Crystal record: Gd4Zn5Ge6 (Cmc21)

The starting structure is Crystallography Open Database 1537037.

Method
VASP relaxed the atoms and the lattice in PBE+U, with PBE PAW potentials (Zn, Ge_d, Gd), a 520 eV cutoff, Gaussian smearing of 0.1 eV, U = 6 eV on Gd f and 6×6×2 k-points along the computed cell's own vectors. The spins are collinear and spin–orbit coupling is left out, so no moment has an orbital part. An atom's moment is the part within a sphere round it, so the atoms' moments needn't add up to the cell's.

Computing times, on virtual CPUs of a shared Intel Xeon server
Method | k-points | Work | Runs | Total CPU time
PBE+U (VASP) | 6×6×2 | 1 cell of 30 atoms, relaxed | 5 | 76 h
A total includes any relaxation, mostly from another method's geometry, and further runs for band edges, spin states, other properties or references, whose cells and meshes can differ.

The PBE+U formation energy is against the pure elements, each relaxed by the same method, and has no fitted corrections. In a test on known compounds, such values lay typically 0.05 eV per atom from measured enthalpies, and over 0.18 in one case of ten. It doesn't show whether the crystal is stable against other compounds.

Results
Net spin moment of the 30-atom cell: PBE+U gives 56.25 μB
Formation energy: PBE+U gives −0.541 eV/atom
Volume: PBE+U gives 20.74 Å³ per atom

In PBE+U the state given has parallel spins, and no gap or one of under 0.1 eV. Its spins started with sizes of 7 μB on Gd. The crystal was relaxed from a start with parallel spins. No other order was tried, so the true one is left open. The relaxation kept the symmetry of the atoms and their starting spins. Any distortions of under 0.02 Å were then averaged out.

Structure
The crystal is orthorhombic, Cmc21 (No. 36), with a = 4.281 Å, b = 18.756 Å, c = 15.494 Å. These and the sites are of the conventional cell, and the computed one has 30 atoms.

Element | Site | Position | Spin moment in PBE+U (μB)
Zn | 4a | 0, 0.3454, 0.2740 | −0.02
Zn | 4a | 0, 0.1513, 0.6271 | −0.01
Zn | 4a | 0, 0.7000, 0.1249 | −0.02
Zn | 4a | 0, 0.5663, 0.1850 | −0.01
Zn | 4a | 0, 0.6500, 0.4805 | −0.02
Ge | 4a | 0, 0.1120, 0.1176 | −0.04
Ge | 4a | 0, 0.4316, 0.4063 | −0.05
Ge | 4a | 0, 0.2214, 0.4875 | −0.04
Ge | 4a | 0, 0.4327, 0.1296 | −0.04
Ge | 4a | 0, 0.5599, 0.3543 | −0.04
Ge | 4a | 0, 0.2261, 0.7641 | −0.04
Gd | 4a | 0, 0.1759, 0.9453 | 6.89
Gd | 4a | 0, 0.0323, 0.7622 | 6.90
Gd | 4a | 0, 0.0197, 0.4997 | 6.90
Gd | 4a | 0, 0.1687, 0.3030 | 6.89

Experiment
The measured lattice constant a is 4.249 Å (Kranenberg et al., 2001; one of 2 reports), while PBE+U gives 4.281 Å. The measured lattice constant c is 15.423 Å (Kranenberg et al., 2001; one of 2 reports), while PBE+U gives 15.494 Å. The measured lattice constant b is 18.663 Å (Kranenberg et al., 2001; one of 2 reports), while PBE+U gives 18.756 Å.